Relaxed structures: SnGe3SeTe3

In SnGe3SeTe3, one Ge atom in 18 (site 3 of 3) was replaced by Al or Bi. All runs used one cell of 48 atoms, in which the atoms and the lattice relaxed.

SnGe3SeTe3 (Cm), relaxed in r2SCAN:
{"group": "Cm", "cell": {"a": 14.214, "b": 4.197, "c": 7.864, "beta": 103.66}, "sites": [["Ge", "2a", 0.0026, 0, 0.9805], ["Ge", "2a", 0.0126, 0.5, 0.4681], ["Ge", "2a", 0.2537, 0.5, 0.2345], ["Se", "2a", 0.1137, 0, 0.394], ["Sn", "2a", 0.2482, 0, 0.7172], ["Te", "2a", 0.1187, 0.5, 0.9097], ["Te", "2a", 0.3683, 0, 0.1531], ["Te", "2a", 0.3822, 0.5, 0.6428]]}

SnGe3SeTe3 (Cm), relaxed in PBEsol:
{"group": "Cm", "cell": {"a": 13.957, "b": 4.176, "c": 7.426, "beta": 101.17}, "sites": [["Ge", "2a", 0.0008, 0, 0.9944], ["Ge", "2a", 0.0127, 0.5, 0.4731], ["Ge", "2a", 0.2479, 0.5, 0.2429], ["Se", "2a", 0.1172, 0, 0.3821], ["Sn", "2a", 0.2496, 0, 0.7225], ["Te", "2a", 0.1175, 0.5, 0.9015], ["Te", "2a", 0.3671, 0, 0.148], ["Te", "2a", 0.3871, 0.5, 0.6355]]}

Al substituting for Ge (site 3 of 3) in SnGe3SeTe3 (Cm), 1 in 18, relaxed in r2SCAN:
48
Lattice="5.523 6.3269 7.433 5.523 -6.3269 7.433 8.5684 -6.3269 -7.9039" pbc="T T T"
Te 9.665 -6.327 -5.126
Ge 7.601 -4.241 -3.808
Al 11.165 -6.327 -2.347
Ge 10.849 -2.121 -2.146
Te 9.229 -4.294 -1.54
Ge 14.06 -8.43 -0.317
Ge 14.06 -4.224 -0.317
Ge 13.992 0 -0.274
Ge 7.026 -2.125 -0.12
Te 12.31 -6.327 0.18
Te 12.251 -10.529 0.304
Te 12.251 -2.125 0.304
Te 5.222 -4.21 0.483
Te 5.283 0 0.516
Sn 10.168 -8.434 1.823
Sn 10.168 -4.22 1.823
Sn 10.176 0 1.827
Sn 3.094 -2.084 2.07
Te 15.205 -8.421 2.231
Te 15.205 -4.233 2.231
Te 8.163 -2.127 2.436
Te 8.163 2.127 2.436
Te 8.022 -6.327 2.522
Ge 13.101 -6.327 3.617
Ge 13.124 -2.086 3.625
Ge 6.151 -4.361 3.828
Ge 5.935 0 3.898
Se 11.556 -8.449 4.237
Se 11.556 -4.204 4.237
Se 11.553 0 4.267
Se 4.248 -1.864 4.592
Se 4.248 1.864 4.592
Ge 16.372 -4.206 5.287
Ge 9.458 -6.327 5.523
Ge 9.346 -2.111 5.491
Ge 9.346 2.111 5.491
Te 14.752 -2.033 5.893
Te 14.618 -6.327 5.98
Te 7.639 -4.255 6.178
Te 7.586 0 6.21
Te 7.639 4.255 6.178
Ge 12.549 -4.202 7.313
Ge 12.468 0 7.308
Te 10.745 -2.117 7.916
Sn 8.656 0 9.445
Sn 8.617 -4.243 9.503
Ge 11.674 -1.966 11.261
Se 10.097 0 11.893

Al substituting for Ge (site 3 of 3) in SnGe3SeTe3 (Cm), 1 in 18, relaxed in PBEsol:
48
Lattice="5.6358 6.2831 7.2083 5.6358 -6.2831 7.2083 8.2374 -6.2831 -7.289" pbc="T T T"
Ge 8.267 -6.283 -7.226
Te 9.355 -6.283 -4.556
Ge 7.39 -4.193 -3.455
Al 10.905 -6.283 -1.933
Ge 10.759 -2.12 -1.814
Te 9.001 -4.245 -1.133
Ge 13.879 -8.365 -0.031
Ge 13.879 -4.201 -0.031
Ge 6.967 -2.112 -0.027
Te 12.082 -6.283 0.606
Te 12.109 -10.474 0.665
Te 5.168 -4.179 0.676
Te 12.109 -2.092 0.665
Te 5.187 0 0.68
Sn 10.064 -8.388 1.943
Sn 10.064 -4.178 1.943
Sn 10.038 0 1.939
Sn 3.124 -2.086 1.973
Te 14.949 -8.37 2.566
Te 7.941 -6.283 2.612
Te 14.949 -4.196 2.566
Te 7.985 -2.101 2.598
Te 7.985 2.101 2.598
Ge 13.019 -6.283 3.716
Ge 6.107 -4.251 3.771
Ge 13.026 -2.09 3.753
Ge 6.078 0 3.785
Se 11.421 -8.385 4.414
Se 11.421 -4.181 4.414
Se 11.407 0 4.415
Se 4.335 -1.928 4.502
Se 4.335 1.928 4.502
Ge 9.507 -6.283 5.42
Ge 16.395 -4.163 5.394
Ge 9.477 -2.097 5.407
Ge 9.477 2.097 5.407
Te 14.597 -6.283 6.078
Te 7.665 -4.2 6.117
Te 14.637 -2.039 6.076
Te 7.665 0 6.131
Te 7.665 4.2 6.117
Ge 12.603 -4.171 7.181
Ge 12.547 0 7.157
Te 10.804 -2.104 7.884
Sn 8.759 -4.198 9.181
Sn 8.769 0 9.208
Ge 11.742 -2.032 10.979
Se 10.14 0 11.691

Al substituting for Ge (site 3 of 3) in SnGe3SeTe3 (Cm), 1 in 18, relaxed in HSE06:
48
Lattice="5.5452 6.307 7.3632 5.5452 -6.307 7.3632 8.4807 -6.307 -7.739" pbc="T T T"
Te 9.603 -6.307 -4.961
Ge 7.544 -4.214 -3.713
Al 11.093 -6.307 -2.245
Ge 10.815 -2.121 -2.065
Te 9.179 -4.28 -1.432
Ge 13.99 -8.403 -0.258
Ge 13.99 -4.211 -0.258
Ge 13.958 0 -0.214
Ge 6.999 -2.127 -0.114
Te 12.239 -6.307 0.276
Te 12.212 -10.502 0.39
Te 12.212 -2.112 0.39
Te 5.214 -4.202 0.526
Te 5.266 0 0.548
Sn 10.121 -8.418 1.848
Sn 10.121 -4.196 1.848
Sn 10.115 0 1.854
Sn 3.096 -2.079 2.039
Te 15.124 -8.402 2.307
Te 15.124 -4.212 2.307
Te 7.997 -6.307 2.535
Te 8.107 -2.118 2.47
Te 8.107 2.118 2.47
Ge 13.073 -6.307 3.633
Ge 13.089 -2.093 3.65
Ge 6.127 -4.333 3.81
Ge 5.968 0 3.856
Se 11.52 -8.423 4.284
Se 11.52 -4.191 4.284
Se 11.509 0 4.304
Se 4.278 -1.876 4.568
Se 4.278 1.876 4.568
Ge 16.36 -4.186 5.298
Ge 9.45 -6.307 5.488
Ge 9.369 -2.102 5.458
Ge 9.369 2.102 5.458
Te 14.724 -2.027 5.931
Te 14.61 -6.307 5.99
Te 7.638 -4.236 6.157
Te 7.606 0 6.18
Te 7.638 4.236 6.157
Ge 12.544 -4.18 7.249
Ge 12.471 0 7.23
Te 10.759 -2.105 7.89
Sn 8.641 -4.228 9.402
Sn 8.658 0 9.366
Ge 11.673 -1.974 11.173
Se 10.099 0 11.836

Bi substituting for Ge (site 3 of 3) in SnGe3SeTe3 (Cm), 1 in 18, relaxed in r2SCAN:
48
Lattice="5.5821 6.3055 7.4637 5.5821 -6.3055 7.4637 8.711 -6.3055 -7.9801" pbc="T T T"
Te 9.829 -6.306 -5.34
Ge 7.648 -4.168 -3.89
Bi 11.151 -6.306 -2.262
Ge 11.005 -2.078 -2.181
Te 9.18 -4.101 -1.507
Ge 14.168 0 -0.402
Ge 14.282 -8.438 -0.326
Ge 14.282 -4.173 -0.326
Ge 7.071 -2.109 -0.085
Te 12.444 -10.494 0.253
Te 12.444 -2.117 0.253
Te 12.578 -6.306 0.361
Te 5.301 -4.204 0.489
Te 5.301 0 0.501
Sn 10.273 -8.391 1.792
Sn 10.273 -4.22 1.792
Sn 10.305 0 1.792
Sn 3.176 -2.09 2.034
Te 15.455 -8.425 2.2
Te 15.455 -4.186 2.2
Te 8.28 -2.111 2.43
Te 8.28 2.111 2.43
Te 8.209 -6.306 2.458
Ge 13.277 -6.306 3.607
Ge 13.23 -2.137 3.574
Ge 6.161 0 3.847
Ge 6.171 -4.252 3.866
Se 11.701 -8.388 4.193
Se 11.701 -4.223 4.193
Se 11.712 0 4.204
Se 4.584 -2.066 4.464
Se 4.584 2.066 4.464
Ge 16.587 -4.227 5.283
Ge 9.484 -6.306 5.543
Ge 9.466 -2.098 5.519
Ge 9.466 2.098 5.519
Te 14.838 -6.306 5.971
Te 14.762 -2.205 5.957
Te 7.711 -4.208 6.211
Te 7.712 0 6.214
Te 7.711 4.208 6.211
Ge 12.653 -4.197 7.378
Ge 12.631 0 7.362
Te 10.883 -2.101 7.953
Sn 8.759 -4.215 9.498
Sn 8.747 0 9.523
Ge 11.753 -2.053 11.33
Se 10.186 0 11.95

Bi substituting for Ge (site 3 of 3) in SnGe3SeTe3 (Cm), 1 in 18, relaxed in PBEsol:
48
Lattice="5.6531 6.3 7.2346 5.6531 -6.3 7.2346 8.345 -6.3 -7.3785" pbc="T T T"
Te 9.396 -6.3 -4.804
Ge 7.417 -4.185 -3.54
Bi 10.887 -6.3 -1.93
Ge 10.853 -2.065 -1.891
Te 8.977 -4.084 -1.152
Ge 14.016 -8.43 -0.097
Ge 14.016 -4.17 -0.097
Ge 6.938 -2.085 0.001
Te 12.225 -10.502 0.58
Te 12.225 -2.098 0.58
Te 12.318 -6.3 0.711
Te 5.215 -4.207 0.665
Te 5.19 0 0.679
Sn 10.138 -8.402 1.921
Sn 10.138 -4.198 1.921
Sn 10.134 0 1.93
Sn 3.123 -2.108 1.982
Te 15.089 -8.406 2.513
Te 15.089 -4.194 2.513
Te 8.091 -6.3 2.571
Te 8.088 -2.1 2.578
Te 8.088 2.1 2.578
Ge 13.07 -2.115 3.695
Ge 13.108 -6.3 3.759
Ge 6.152 -4.239 3.774
Ge 6.147 0 3.769
Se 11.517 -8.394 4.391
Se 11.517 -4.206 4.391
Se 4.569 -2.135 4.449
Se 11.524 0 4.403
Se 4.569 2.135 4.449
Ge 16.506 -4.235 5.343
Ge 9.518 -6.3 5.415
Ge 9.519 -2.094 5.413
Ge 9.519 2.094 5.413
Te 14.719 -6.3 6.096
Te 7.73 -4.203 6.133
Te 14.63 -2.216 6.082
Te 7.728 0 6.133
Te 7.73 4.203 6.133
Ge 19.594 -6.3 7.031
Ge 12.591 -4.215 7.236
Ge 12.615 0 7.193
Te 10.869 -2.092 7.899
Sn 8.776 -4.192 9.216
Sn 8.766 0 9.223
Ge 11.805 -2.061 11.009
Se 10.19 0 11.701

Bi substituting for Ge (site 3 of 3) in SnGe3SeTe3 (Cm), 1 in 18, relaxed in HSE06:
48
Lattice="5.6128 6.2919 7.4068 5.6128 -6.2919 7.4068 8.5975 -6.2919 -7.7986" pbc="T T T"
Te 9.696 -6.292 -5.173
Ge 7.59 -4.168 -3.775
Bi 11.078 -6.292 -2.143
Ge 10.972 -2.073 -2.08
Te 9.131 -4.097 -1.389
Ge 14.112 0 -0.324
Ge 14.206 -8.419 -0.243
Ge 14.206 -4.165 -0.243
Ge 7.038 -2.098 -0.059
Te 12.386 -10.478 0.358
Te 12.386 -2.106 0.358
Te 12.495 -6.292 0.472
Te 5.279 -4.194 0.538
Te 5.273 0 0.55
Sn 10.235 -8.382 1.854
Sn 10.235 -4.202 1.854
Sn 10.251 0 1.85
Sn 3.158 -2.09 2.025
Te 15.346 -8.401 2.304
Te 15.346 -4.183 2.304
Te 8.17 -6.292 2.489
Te 8.22 -2.104 2.478
Te 8.22 2.104 2.478
Ge 13.203 -2.124 3.632
Ge 13.249 -6.292 3.668
Ge 6.175 -4.242 3.849
Ge 6.166 0 3.837
Se 11.658 -8.375 4.271
Se 11.658 -4.209 4.271
Se 11.664 0 4.279
Se 4.577 -2.076 4.463
Se 4.577 2.076 4.463
Ge 16.585 -4.219 5.327
Ge 9.503 -6.292 5.524
Ge 9.49 -2.094 5.502
Ge 9.49 2.094 5.502
Te 14.824 -6.292 6.026
Te 14.744 -2.195 6.018
Te 7.721 -4.199 6.201
Te 7.725 0 6.202
Te 7.721 4.199 6.201
Ge 12.651 -4.194 7.348
Ge 12.637 0 7.322
Te 10.892 -2.098 7.945
Sn 8.771 -4.201 9.432
Sn 8.762 0 9.451
Ge 11.788 -2.05 11.256
Se 10.198 0 11.893
